Relaxed structures: Sb4STe5

In a sheet of Sb4STe5, one Te atom in 10 (site 3 of 3) was replaced by P, As or Bi. All runs used one cell of 20 atoms, in which the atoms and the in-plane lattice relaxed.

A sheet of Sb4STe5, relaxed in GAM (VASP):
20
Lattice="4.321 -7.4872 0 4.321 7.4872 0 0 0 20.4312" pbc="T T F"
Te 4.321 -4.994 6.495
Te 4.321 2.493 6.495
Te 2.161 -1.322 6.695
Te 6.482 -1.322 6.695
Sb 2.161 1.254 8.201
Sb 6.482 1.254 8.201
Sb 4.321 -2.607 8.409
Sb 4.321 4.88 8.409
S 2.161 -3.744 10.216
Te 0 0 10.216
Te 4.321 0 10.216
S 2.161 3.744 10.216
Sb 4.321 -4.88 12.022
Sb 4.321 2.607 12.022
Sb 2.161 -1.254 12.231
Sb 6.482 -1.254 12.231
Te 2.161 1.322 13.736
Te 6.482 1.322 13.736
Te 4.321 -2.493 13.936
Te 4.321 4.994 13.936

A sheet of Sb4STe5, relaxed in r2SCAN (our DFT code):
20
Lattice="4.2252 -7.3006 0 4.2252 7.3006 0 0 0 20.4312" pbc="T T F"
Te 4.225 -4.866 6.53
Te 4.225 2.434 6.53
Te 2.113 -1.278 6.758
Te 6.338 -1.278 6.758
Sb 2.113 1.258 8.273
Sb 6.338 1.258 8.273
Sb 4.225 -2.55 8.462
Sb 4.225 4.751 8.462
S 2.113 -3.65 10.216
Te 0 0 10.216
Te 4.225 0 10.216
S 2.113 3.65 10.216
Sb 4.225 -4.751 11.969
Sb 4.225 2.55 11.969
Sb 2.113 -1.258 12.158
Sb 6.338 -1.258 12.158
Te 2.113 1.278 13.673
Te 6.338 1.278 13.673
Te 4.225 -2.434 13.901
Te 4.225 4.866 13.901

A sheet of Sb4STe5, relaxed in HISS (our DFT code):
20
Lattice="4.1958 -7.2491 0 4.1958 7.2491 0 0 0 20.4312" pbc="T T F"
Te 4.196 -4.836 6.56
Te 4.196 2.413 6.56
Te 2.098 -1.271 6.794
Te 6.294 -1.271 6.794
Sb 2.098 1.242 8.269
Sb 6.294 1.242 8.269
Sb 4.196 -2.534 8.473
Sb 4.196 4.715 8.473
S 2.098 -3.625 10.216
Te 0 0 10.216
Te 4.196 0 10.216
S 2.098 3.625 10.216
Sb 4.196 -4.715 11.958
Sb 4.196 2.534 11.958
Sb 2.098 -1.242 12.162
Sb 6.294 -1.242 12.162
Te 2.098 1.271 13.637
Te 6.294 1.271 13.637
Te 4.196 -2.413 13.871
Te 4.196 4.836 13.871

A sheet of Sb4STe5, relaxed in HSE06 (our DFT code):
20
Lattice="4.2038 -7.2647 0 4.2038 7.2647 0 0 0 20.4312" pbc="T T F"
Te 4.204 -4.842 6.545
Te 4.204 2.422 6.545
Te 2.102 -1.268 6.782
Te 6.306 -1.268 6.782
Sb 2.102 1.257 8.279
Sb 6.306 1.257 8.279
Sb 4.204 -2.538 8.469
Sb 4.204 4.727 8.469
S 2.102 -3.632 10.216
Te 0 0 10.216
Te 4.204 0 10.216
S 2.102 3.632 10.216
Sb 4.204 -4.727 11.962
Sb 4.204 2.538 11.962
Sb 2.102 -1.257 12.153
Sb 6.306 -1.257 12.153
Te 2.102 1.268 13.649
Te 6.306 1.268 13.649
Te 4.204 -2.422 13.886
Te 4.204 4.842 13.886

P substituting for Te (site 3 of 3) in a sheet of Sb4STe5, 1 in 10, spin-polarized, relaxed in PBEsol (our DFT code):
20
Lattice="4.1139 -7.1467 0 4.1139 7.1467 0 0 0 20.4312" pbc="T T F"
Te 4.114 -4.772 6.571
Te 2.018 -1.207 6.803
Te 6.21 -1.207 6.803
Te 4.114 2.422 6.81
Sb 4.114 -2.479 8.431
Sb 1.949 1.21 8.47
Sb 6.279 1.21 8.47
Sb 4.114 4.796 8.64
S 2.057 -3.573 10.216
P 0 0 10.216
Te 4.114 0 10.216
S 2.057 3.573 10.216
Sb 4.114 -4.796 11.791
Sb 1.949 -1.21 11.961
Sb 6.279 -1.21 11.961
Sb 4.114 2.479 12
Te 4.114 -2.422 13.621
Te 2.018 1.207 13.628
Te 6.21 1.207 13.628
Te 4.114 4.772 13.86

P substituting for Te (site 3 of 3) in a sheet of Sb4STe5, 1 in 10, spin-polarized, relaxed in GAM (VASP) (doubtful):
20
Lattice="4.2615 -7.4034 0 4.2615 7.4034 0 0 0 20.4312" pbc="T T F"
Te 4.261 -4.949 6.527
Te 2.087 -1.254 6.731
Te 6.436 -1.254 6.731
Te 4.261 2.496 6.748
Sb 4.261 -2.545 8.338
Sb 2.031 1.222 8.385
Sb 6.492 1.222 8.385
Sb 4.261 4.977 8.582
S 2.131 -3.702 10.216
P 0 0 10.216
Te 4.261 0 10.216
S 2.131 3.702 10.216
Sb 4.261 -4.977 11.849
Sb 2.031 -1.222 12.046
Sb 6.492 -1.222 12.046
Sb 4.261 2.545 12.094
Te 4.261 -2.496 13.684
Te 2.087 1.254 13.7
Te 6.436 1.254 13.7
Te 4.261 4.949 13.904

P substituting for Te (site 3 of 3) in a sheet of Sb4STe5, 1 in 10, spin-polarized, relaxed in r2SCAN (our DFT code):
20
Lattice="4.1621 -7.229 0 4.1621 7.229 0 0 0 20.4312" pbc="T T F"
Te 4.162 -4.832 6.549
Te 2.043 -1.215 6.777
Te 6.281 -1.215 6.777
Te 4.162 2.44 6.775
Sb 4.162 -2.498 8.389
Sb 1.979 1.219 8.446
Sb 6.345 1.219 8.446
Sb 4.162 4.849 8.614
S 2.081 -3.615 10.216
P 0 0 10.216
Te 4.162 0 10.216
S 2.081 3.615 10.216
Sb 4.162 -4.849 11.817
Sb 1.979 -1.219 11.985
Sb 6.345 -1.219 11.985
Sb 4.162 2.498 12.042
Te 4.162 -2.44 13.657
Te 2.043 1.215 13.654
Te 6.281 1.215 13.654
Te 4.162 4.832 13.882

P substituting for Te (site 3 of 3) in a sheet of Sb4STe5, 1 in 10, spin-polarized, relaxed in HISS (our DFT code):
20
Lattice="4.1327 -7.1953 0 4.1327 7.1953 0 0 0 20.4312" pbc="T T F"
Te 4.133 -4.81 6.587
Te 2.027 -1.21 6.829
Te 6.238 -1.21 6.829
Te 4.133 2.426 6.818
Sb 4.133 -2.483 8.414
Sb 1.966 1.214 8.443
Sb 6.299 1.214 8.443
Sb 4.133 4.823 8.643
S 2.066 -3.598 10.216
P 0 0 10.216
Te 4.133 0 10.216
S 2.066 3.598 10.216
Sb 4.133 -4.823 11.788
Sb 1.966 -1.214 11.988
Sb 6.299 -1.214 11.988
Sb 4.133 2.483 12.017
Te 4.133 -2.426 13.613
Te 2.027 1.21 13.603
Te 6.238 1.21 13.603
Te 4.133 4.81 13.844

P substituting for Te (site 3 of 3) in a sheet of Sb4STe5, 1 in 10, spin-polarized, relaxed in HSE06 (our DFT code):
20
Lattice="4.1428 -7.2115 0 4.1428 7.2115 0 0 0 20.4312" pbc="T T F"
Te 4.143 -4.82 6.568
Te 2.034 -1.212 6.813
Te 6.251 -1.212 6.813
Te 4.143 2.433 6.808
Sb 4.143 -2.494 8.419
Sb 1.967 1.221 8.448
Sb 6.319 1.221 8.448
Sb 4.143 4.836 8.635
S 2.071 -3.606 10.216
P 0 0 10.216
Te 4.143 0 10.216
S 2.071 3.606 10.216
Sb 4.143 -4.836 11.796
Sb 1.967 -1.221 11.983
Sb 6.319 -1.221 11.983
Sb 4.143 2.494 12.013
Te 4.143 -2.433 13.623
Te 2.034 1.212 13.618
Te 6.251 1.212 13.618
Te 4.143 4.82 13.863

As substituting for Te (site 3 of 3) in a sheet of Sb4STe5, 1 in 10, spin-polarized, relaxed in PBEsol (our DFT code):
20
Lattice="4.1258 -7.1654 0 4.1258 7.1654 0 0 0 20.4312" pbc="T T F"
Te 4.126 -4.777 6.564
Te 4.126 2.42 6.745
Te 2.036 -1.224 6.794
Te 6.216 -1.224 6.794
Sb 4.126 -2.492 8.446
Sb 1.978 1.216 8.43
Sb 6.274 1.216 8.43
Sb 4.126 4.77 8.599
S 2.063 -3.583 10.216
As 0 0 10.216
Te 4.126 0 10.216
S 2.063 3.583 10.216
Sb 4.126 -4.77 11.833
Sb 1.978 -1.216 12.002
Sb 6.274 -1.216 12.002
Sb 4.126 2.492 11.986
Te 2.036 1.224 13.637
Te 6.216 1.224 13.637
Te 4.126 -2.42 13.686
Te 4.126 4.777 13.867

As substituting for Te (site 3 of 3) in a sheet of Sb4STe5, 1 in 10, spin-polarized, relaxed in GAM (VASP) (doubtful):
20
Lattice="4.2782 -7.4386 0 4.2782 7.4386 0 0 0 20.4312" pbc="T T F"
Te 4.278 -4.974 6.516
Te 2.108 -1.293 6.717
Te 6.448 -1.293 6.717
Te 4.278 2.487 6.668
Sb 2.061 1.209 8.323
Sb 6.495 1.209 8.323
Sb 4.278 -2.577 8.365
Sb 4.278 4.936 8.535
S 2.139 -3.719 10.216
As 0 0 10.216
Te 4.278 0 10.216
S 2.139 3.719 10.216
Sb 4.278 -4.936 11.896
Sb 2.061 -1.209 12.109
Sb 6.495 -1.209 12.109
Sb 4.278 2.577 12.067
Te 2.108 1.293 13.714
Te 6.448 1.293 13.714
Te 4.278 -2.487 13.763
Te 4.278 4.974 13.915

As substituting for Te (site 3 of 3) in a sheet of Sb4STe5, 1 in 10, spin-polarized, relaxed in r2SCAN (our DFT code):
20
Lattice="4.1785 -7.2587 0 4.1785 7.2587 0 0 0 20.4312" pbc="T T F"
Te 4.178 -4.845 6.551
Te 4.178 2.444 6.726
Te 2.062 -1.236 6.774
Te 6.295 -1.236 6.774
Sb 4.178 -2.517 8.413
Sb 2.007 1.221 8.407
Sb 6.35 1.221 8.407
Sb 4.178 4.833 8.578
S 2.089 -3.629 10.216
As 0 0 10.216
Te 4.178 0 10.216
S 2.089 3.629 10.216
Sb 4.178 -4.833 11.853
Sb 2.007 -1.221 12.024
Sb 6.35 -1.221 12.024
Sb 4.178 2.517 12.019
Te 4.178 -2.444 13.706
Te 2.062 1.236 13.657
Te 6.295 1.236 13.657
Te 4.178 4.845 13.88

As substituting for Te (site 3 of 3) in a sheet of Sb4STe5, 1 in 10, spin-polarized, relaxed in HISS (our DFT code):
20
Lattice="4.144 -7.2157 0 4.144 7.2157 0 0 0 20.4312" pbc="T T F"
Te 4.144 -4.819 6.58
Te 2.042 -1.229 6.82
Te 6.245 -1.229 6.82
Te 4.144 2.425 6.757
Sb 4.144 -2.5 8.431
Sb 1.992 1.213 8.402
Sb 6.296 1.213 8.402
Sb 4.144 4.798 8.605
S 2.072 -3.608 10.216
As 0 0 10.216
Te 4.144 0 10.216
S 2.072 3.608 10.216
Sb 4.144 -4.798 11.826
Sb 1.992 -1.213 12.03
Sb 6.296 -1.213 12.03
Sb 4.144 2.5 12
Te 2.042 1.229 13.611
Te 6.245 1.229 13.611
Te 4.144 -2.425 13.674
Te 4.144 4.819 13.851

As substituting for Te (site 3 of 3) in a sheet of Sb4STe5, 1 in 10, spin-polarized, relaxed in HSE06 (our DFT code):
20
Lattice="4.1544 -7.231 0 4.1544 7.231 0 0 0 20.4312" pbc="T T F"
Te 4.154 -4.828 6.562
Te 4.154 2.432 6.745
Te 2.05 -1.229 6.804
Te 6.259 -1.229 6.804
Sb 4.154 -2.509 8.433
Sb 1.994 1.225 8.407
Sb 6.314 1.225 8.407
Sb 4.154 4.811 8.596
S 2.077 -3.615 10.216
As 0 0 10.216
Te 4.154 0 10.216
S 2.077 3.615 10.216
Sb 4.154 -4.811 11.835
Sb 1.994 -1.225 12.025
Sb 6.314 -1.225 12.025
Sb 4.154 2.509 11.998
Te 2.05 1.229 13.627
Te 6.259 1.229 13.627
Te 4.154 -2.432 13.687
Te 4.154 4.828 13.869

Bi substituting for Te (site 3 of 3) in a sheet of Sb4STe5, 1 in 10, relaxed in PBEsol (our DFT code):
20
Lattice="4.1611 -7.2084 0 4.1613 7.2086 0 0 0 20.4312" pbc="T T F"
Te 4.169 2.41 6.536
Te 4.131 -4.791 6.555
Te 2.074 -1.293 6.77
Te 6.226 -1.28 6.784
Sb 2.06 1.227 8.261
Sb 6.25 1.219 8.333
Sb 4.153 -2.533 8.505
Sb 4.151 4.691 8.5
S 6.232 -3.594 10.227
Bi 0.02 0.002 10.222
Te 4.132 0.001 10.222
S 6.226 3.595 10.217
Sb 4.152 -4.69 11.949
Sb 4.154 2.535 11.937
Sb 6.251 -1.217 12.111
Sb 2.06 -1.225 12.181
Te 2.075 1.293 13.675
Te 6.229 1.281 13.661
Te 4.169 -2.404 13.911
Te 4.132 4.792 13.888

Bi substituting for Te (site 3 of 3) in a sheet of Sb4STe5, 1 in 10, relaxed in r2SCAN (our DFT code) (doubtful: this method may have relaxed the cell to another structure than the given one):
20
Lattice="4.3344 -7.2943 0 4.258 7.2502 0 0 0 20.4312" pbc="T T F"
Te 4.181 2.36 6.349
Te 4.258 -4.859 6.596
Te 2.126 -1.293 6.581
Te 6.419 -1.256 6.723
Sb 2.118 1.195 8.024
Sb 4.242 4.758 8.054
Sb 6.558 1.119 8.447
Sb 4.326 -2.608 8.676
S 6.163 -3.577 10.238
Bi 0.073 -0.092 10.204
S 2.44 -3.675 10.293
Te 4.231 0.023 10.29
Sb 4.283 -4.731 11.803
Sb 6.448 -1.209 12.056
Sb 4.285 2.473 12.262
Sb 2.226 -1.25 12.403
Te 6.431 1.238 13.706
Te 2.179 1.287 13.816
Te 4.299 -2.491 13.935
Te 4.196 4.916 13.99

Bi substituting for Te (site 3 of 3) in a sheet of Sb4STe5, 1 in 10, relaxed in HSE06 (our DFT code) (doubtful: this method may have relaxed the cell to another structure than the given one):
20
Lattice="4.3013 -7.2691 0 4.2577 7.2439 0 0 0 20.4312" pbc="T T F"
Te 4.162 2.351 6.437
Te 4.245 -4.848 6.619
Te 2.085 -1.274 6.629
Te 6.397 -1.25 6.735
Sb 2.094 1.188 8.101
Sb 4.226 4.781 8.12
Sb 6.52 1.121 8.4
Sb 4.294 -2.612 8.681
S 6.134 -3.583 10.199
Bi 0.046 -0.077 10.215
S 2.427 -3.648 10.286
Te 4.233 0.024 10.284
Sb 4.267 -4.685 11.78
Sb 6.43 -1.187 12.092
Sb 4.275 2.472 12.218
Sb 2.22 -1.239 12.35
Te 6.406 1.26 13.675
Te 2.193 1.281 13.767
Te 4.275 -2.465 13.897
Te 4.219 4.912 13.959
